CaWO3 (R-3c)

CaWO3 was derived from CaNbO3 (R3c) by replacing Nb by W.

Structure relaxed by r2SCAN in our DFT code. Also run on that structure: the hybrid HSE06 (our DFT code). Relaxed separately: PBEsol (our DFT code) and the machine-learned potential MACE-MPA-0.

Computing times, on virtual CPUs of a shared AMD EPYC server
Method | k-points | One run
r2SCAN (our DFT code) | 8×8×8 | 49 s on 1 CPU
r2SCAN (VASP) | 8×8×8 | not given
PBEsol (our DFT code) | 8×8×8 | 33 s on 1 CPU
r2SCAN (our DFT code, second run) | 8×8×8 | 29 s on 1 CPU
MS-PBEl (VASP) | 8×8×8 | not given
HSE06 (our DFT code) | 8×8×8 | 63 s on 8 CPUs
HSE12 (our DFT code) | 4×4×4 | 80 s on 1 CPU
MACE-MPA-0 | n/a | under 1 s on 1 CPU
One run is the wall time to compute the 10-atom cell from scratch, at fixed geometry with those k-points, plus any analysis of its bands, orbitals and charges, which differs between methods.

A machine-learned potential finds that this structure, once disturbed, distorts and gains at least 29 meV per atom. HSE06 tends to make a metal's bands too wide and its moments too large, so a GGA is often nearer to measurement. The density of states is a broadened average over interpolated bands, and can be 20% or more from the value at the Fermi level itself.

The crystal is trigonal (R-3c). Its primitive cell in extended XYZ format, in Å:
10
Lattice="2.7889 1.6102 4.4087 -2.7889 1.6102 4.4087 0 -3.2204 4.4087" pbc="T T T"
O -1.191 -1.157 4.695
O -0.407 1.61 4.695
O 1.598 -0.453 4.695
O -2.382 0 6.9
O 1.191 -2.063 6.9
O 1.191 2.063 6.9
Ca 0 0 0.286
Ca 0 0 6.9
W 0 0 10.206
W 0 0 3.593

Formation energy (eV/atom): r2SCAN gives −2.506, PBEsol gives −2.402
Volume per atom (Å³): r2SCAN gives 11.88, PBEsol gives 11.76, MACE-MPA-0 gives 12.71
Bulk modulus (GPa): PBEsol gives 196
Density of states at E_F (states/eV per atom): r2SCAN gives 0.43, HSE06 gives 0.36, PBEsol gives 0.44
Highest phonon at Γ (cm⁻¹): PBEsol gives 701, MACE-MPA-0 gives 488

It has no band gap in r2SCAN, and the states at the Fermi level are mainly W d. It has none in HSE06 either.

At 0 K, PBEsol finds no imaginary vibration at the zone centre, though MACE-MPA-0 finds it unstable, with imaginary vibration at the zone centre (down to 300i cm⁻¹).